Computed properties of BaCaZn2Ge2 (P-3m1)

The starting structure is a calculated one from the Open Quantum Materials Database.

How was it computed?
Structure relaxed by r2SCAN in our DFT code. Relaxed separately: PBEsol (our DFT code).

Computing times, on virtual CPUs of a shared AMD EPYC server
Method | k-points | One run
r2SCAN (our DFT code) | 11×11×5 | 49 s on 1 CPU
PBEsol (our DFT code) | 11×11×5 | 41 s on 1 CPU
rSCAN (VASP) | 11×11×5 | not given
HSE06 (our DFT code) | 9×9×4 | 41 s on 6 CPUs
M06-SX (VASP) | 10×10×4 | not given
One run is the wall time to compute the 6-atom cell from scratch, at fixed geometry with those k-points, plus any analysis of its bands, orbitals and charges, which differs between methods. M06-SX (VASP) takes its exact exchange from every second k-point along each axis.

The plasma energy is the unscreened one, from the bands' slopes on the Fermi surface, which was sampled on a fine grid of its own, and not on the k-mesh. It is not the plasmon's energy, which is shifted by transitions between bands. Among metals that have been measured, Drude fits to optical data mostly come within 10% of such values for simple and noble metals. They are up to about 40% lower for transition metals and their compounds, and lower still for strongly correlated ones. The mean over directions is a root mean square, and can be far from the value in any one direction: here the values in the basal plane and along c differ by a factor of up to 2.0. The product ρλ of resistivity and mean free path follows from the Fermi surface alone, which was sampled on a fine grid of its own, and not on the k-mesh. It assumes one mean free path λ for all electrons, and gives neither ρ nor λ by itself. The smaller it is, the less resistivity a thin film's or wire's surfaces add. As a guide to real films it is rough: among metals that have been measured, fits to resistivity against thickness match it for some, and are larger for most, at times tenfold. The mean over directions is a harmonic one, and can be far from the value in any one direction: here the values in the basal plane and along c differ by a factor of up to 3.0.

Where are the atoms?
The crystal is trigonal (P-3m1). Its primitive cell in POSCAR format:
BaCaZn2Ge2
1.0
4.3474 0 0
-2.1737 3.765 0
0 0 8.9362
Ca Zn Ge Ba
1 2 2 1
Direct
0 0 0.5
0.3333 0.6667 0.2824
0.6667 0.3333 0.7176
0.3333 0.6667 0.7281
0.6667 0.3333 0.2719
0 0 0

What does the calculation predict?
Property | r2SCAN | PBEsol
Formation energy (eV/atom) | −0.608 | −0.539
Volume per atom (Å³) | 24.38 | 23.51
Drude plasma energy (mean over directions), in eV | 1.51 | 1.87
Resistivity times mean free path, ρλ (mean over directions), in 10⁻¹⁶ Ω m² | 86.8 | 62.3

It has no band gap in r2SCAN. It has none in HSE06 or M06-SX either.

What is known of its stability?
At 0 K, r2SCAN finds no imaginary vibration in a supercell of 192 atoms.